Relaxed structures: Hf2TiPt9

One point defect at a time was put into Hf2TiPt9: Ti-on-Hf antisite; Pt vacancy (site 3 of 4); N interstitial. The perfect cell has 24 atoms. Its lattice was held, and the atoms relaxed.

Hf2TiPt9 (P4/mmm), relaxed in r2SCAN:
{"group": "P4/mmm", "cell": {"a": 3.98, "c": 11.931}, "sites": [["Hf", "2g", 0, 0, 0.3306], ["Pt", "1c", 0.5, 0.5, 0], ["Pt", "2e", 0, 0.5, 0.5], ["Pt", "2h", 0.5, 0.5, 0.3311], ["Pt", "4i", 0, 0.5, 0.1616], ["Ti", "1a", 0, 0, 0]]}

Hf2TiPt9 (P4/mmm), relaxed in PBEsol:
{"group": "P4/mmm", "cell": {"a": 3.959, "c": 11.866}, "sites": [["Hf", "2g", 0, 0, 0.3307], ["Pt", "1c", 0.5, 0.5, 0], ["Pt", "2e", 0, 0.5, 0.5], ["Pt", "2h", 0.5, 0.5, 0.331], ["Pt", "4i", 0, 0.5, 0.1615], ["Ti", "1a", 0, 0, 0]]}

Hf2TiPt9 (P4/mmm), relaxed in r2SCAN+rVV10:
{"group": "P4/mmm", "cell": {"a": 3.967, "c": 11.89}, "sites": [["Hf", "2g", 0, 0, 0.3307], ["Pt", "1c", 0.5, 0.5, 0], ["Pt", "2e", 0, 0.5, 0.5], ["Pt", "2h", 0.5, 0.5, 0.3311], ["Pt", "4i", 0, 0.5, 0.1617], ["Ti", "1a", 0, 0, 0]]}

A neutral Ti-on-Hf antisite in Hf2TiPt9 (P4/mmm), 24-atom cell, relaxed in r2SCAN:
{"group": "I4mm", "cell": {"a": 5.629, "c": 23.863}, "sites": [["Hf", "2a", 0, 0, 0.3344], ["Hf", "2a", 0, 0, 0.6654], ["Hf", "2a", 0, 0, 0.8336], ["Pt", "4b", 0, 0.5, 0.0006], ["Pt", "4b", 0, 0.5, 0.1655], ["Pt", "4b", 0, 0.5, 0.3339], ["Pt", "8c", 0.2476, 0.2476, 0.0819], ["Pt", "8c", 0.2479, 0.2479, 0.2488], ["Pt", "8c", 0.2499, 0.2499, 0.9193], ["Ti", "2a", 0, 0, 0.0004], ["Ti", "2a", 0, 0, 0.1652], ["Ti", "2a", 0, 0, 0.501]]}

A neutral Ti-on-Hf antisite in Hf2TiPt9 (P4/mmm), 24-atom cell, relaxed in PBEsol:
{"group": "I4mm", "cell": {"a": 5.6, "c": 23.732}, "sites": [["Hf", "2a", 0, 0, 0.3343], ["Hf", "2a", 0, 0, 0.6654], ["Hf", "2a", 0, 0, 0.8336], ["Pt", "4b", 0, 0.5, 0.0006], ["Pt", "4b", 0, 0.5, 0.1654], ["Pt", "4b", 0, 0.5, 0.334], ["Pt", "8c", 0.2475, 0.2475, 0.0819], ["Pt", "8c", 0.2478, 0.2478, 0.2488], ["Pt", "8c", 0.25, 0.25, 0.9193], ["Ti", "2a", 0, 0, 0.0004], ["Ti", "2a", 0, 0, 0.1653], ["Ti", "2a", 0, 0, 0.5009]]}

A neutral Pt vacancy (site 3 of 4) in Hf2TiPt9 (P4/mmm), 24-atom cell, relaxed in r2SCAN:
{"group": "I4mm", "cell": {"a": 5.629, "c": 23.863}, "sites": [["Hf", "4b", 0, 0.5, 0.1652], ["Hf", "4b", 0, 0.5, 0.3339], ["Pt", "2a", 0, 0, 0.0015], ["Pt", "2a", 0, 0, 0.3327], ["Pt", "2a", 0, 0, 0.4996], ["Pt", "2a", 0, 0, 0.6657], ["Pt", "2a", 0, 0, 0.835], ["Pt", "8c", 0.2488, 0.2488, 0.2484], ["Pt", "8c", 0.2489, 0.2489, 0.0823], ["Pt", "8c", 0.2499, 0.2499, 0.4192], ["Ti", "4b", 0, 0.5, 0.0009]]}

A neutral Pt vacancy (site 3 of 4) in Hf2TiPt9 (P4/mmm), 24-atom cell, relaxed in PBEsol:
{"group": "I4mm", "cell": {"a": 5.6, "c": 23.732}, "sites": [["Hf", "4b", 0, 0.5, 0.1653], ["Hf", "4b", 0, 0.5, 0.3339], ["Pt", "2a", 0, 0, 0.0014], ["Pt", "2a", 0, 0, 0.3329], ["Pt", "2a", 0, 0, 0.4997], ["Pt", "2a", 0, 0, 0.6656], ["Pt", "2a", 0, 0, 0.8349], ["Pt", "8c", 0.2489, 0.2489, 0.2486], ["Pt", "8c", 0.249, 0.249, 0.0821], ["Pt", "8c", 0.2499, 0.2499, 0.4193], ["Ti", "4b", 0, 0.5, 0.0009]]}

A neutral N interstitial in Hf2TiPt9 (P4/mmm), 24-atom cell, relaxed in r2SCAN:
{"group": "Fmmm", "cell": {"a": 7.961, "b": 7.961, "c": 23.863}, "sites": [["Hf", "16n", 0.2473, 0, 0.3335], ["N", "4a", 0, 0, 0], ["Pt", "8f", 0.25, 0.25, 0.25], ["Pt", "8h", 0, 0.2268, 0.5], ["Pt", "8i", 0, 0, 0.0896], ["Pt", "8i", 0, 0, 0.2493], ["Pt", "8i", 0, 0, 0.416], ["Pt", "16j", 0.25, 0.25, 0.0816], ["Pt", "16m", 0, 0.2482, 0.3325], ["Ti", "8g", 0.2491, 0, 0.5]]}

A neutral N interstitial in Hf2TiPt9 (P4/mmm), 24-atom cell, relaxed in PBEsol:
{"group": "Fmmm", "cell": {"a": 7.919, "b": 7.919, "c": 23.732}, "sites": [["Hf", "16n", 0.2474, 0, 0.3335], ["N", "4a", 0, 0, 0], ["Pt", "8f", 0.25, 0.25, 0.25], ["Pt", "8h", 0, 0.2288, 0.5], ["Pt", "8i", 0, 0, 0.0891], ["Pt", "8i", 0, 0, 0.2494], ["Pt", "8i", 0, 0, 0.4165], ["Pt", "16j", 0.25, 0.25, 0.0818], ["Pt", "16m", 0, 0.2484, 0.3326], ["Ti", "8g", 0.2483, 0, 0.5]]}

A neutral N interstitial in Hf2TiPt9 (P4/mmm), 24-atom cell, relaxed in r2SCAN+rVV10:
{"group": "Fmmm", "cell": {"a": 7.933, "b": 7.933, "c": 23.78}, "sites": [["Hf", "16n", 0.2474, 0, 0.3334], ["N", "4a", 0, 0, 0], ["Pt", "8f", 0.25, 0.25, 0.25], ["Pt", "8h", 0, 0.2272, 0.5], ["Pt", "8i", 0, 0, 0.0896], ["Pt", "8i", 0, 0, 0.2493], ["Pt", "8i", 0, 0, 0.416], ["Pt", "16j", 0.25, 0.25, 0.0817], ["Pt", "16m", 0, 0.2482, 0.3325], ["Ti", "8g", 0.2486, 0, 0.5]]}
